Relaxed structures: Ti2GaN

The crystal structure of Ti2GaN was changed from P63/mmc to R-3m or R3m. The composition was held, and the atoms and the lattice relaxed within each structure's symmetry.

Ti2GaN (P63/mmc), relaxed in MS-B86bl (VASP):
{"group": "P6_3/mmc", "cell": {"a": 3.003, "c": 13.285}, "sites": [["Ga", "2c", "1/3", "2/3", 0.25], ["N", "2a", 0, 0, 0], ["Ti", "4f", "1/3", "2/3", 0.5876]]}

Ti2GaN (R3m), relaxed in MS-B86bl (VASP):
{"group": "R3m", "cell": {"a": 2.993, "c": 20.132}, "sites": [["Ga", "3a", 0, 0, 0.5581], ["N", "3a", 0, 0, 0.39], ["Ti", "3a", 0, 0, 0.7825], ["Ti", "3a", 0, 0, 0.9994]]}
